Relaxed structures: NiAuAgIn2

In NiAuAgIn2, a fraction x of the Ni atoms was replaced by Cu. Every composition used one cell of 15 atoms with 3 of these sites, and the atoms and the lattice relaxed.

CuNi2Au3Ag3In6 (R3), relaxed in PBEsol (VASP):
{"group": "R3", "cell": {"a": 7.699, "c": 16.44}, "sites": [["Ag", "9b", 0.0045, 0.6668, 0.0552], ["Au", "9b", 0.0004, 0.3349, 0.3151], ["Cu", "3a", 0, 0, 0.288], ["In", "3a", 0, 0, 0.1165], ["In", "3a", 0, 0, 0.4591], ["In", "3a", 0, 0, 0.785], ["In", "9b", 0.0062, 0.6696, 0.5569], ["Ni", "3a", 0, 0, 0.6205], ["Ni", "3a", 0, 0, 0.9495]]}

Cu2NiAu3Ag3In6 (R3), relaxed in PBEsol (VASP):
{"group": "R3", "cell": {"a": 7.714, "c": 16.519}, "sites": [["Ag", "9b", 0.0005, 0.663, 0.3881], ["Au", "9b", 0.0001, 0.3317, 0.3139], ["Cu", "3a", 0, 0, 0.6201], ["Cu", "3a", 0, 0, 0.9575], ["In", "3a", 0, 0, 0.1238], ["In", "3a", 0, 0, 0.449], ["In", "3a", 0, 0, 0.7899], ["In", "9b", 0.0023, 0.6721, 0.2228], ["Ni", "3a", 0, 0, 0.2853]]}

CuAuAgIn2 (P3m1), relaxed in PBEsol (VASP):
{"group": "P3m1", "cell": {"a": 4.455, "c": 5.543}, "sites": [["Ag", "1c", "2/3", "1/3", 0.1639], ["Au", "1b", "1/3", "2/3", 0.9403], ["Cu", "1a", 0, 0, 0.8648], ["In", "1a", 0, 0, 0.3637], ["In", "1c", "2/3", "1/3", 0.6673]]}
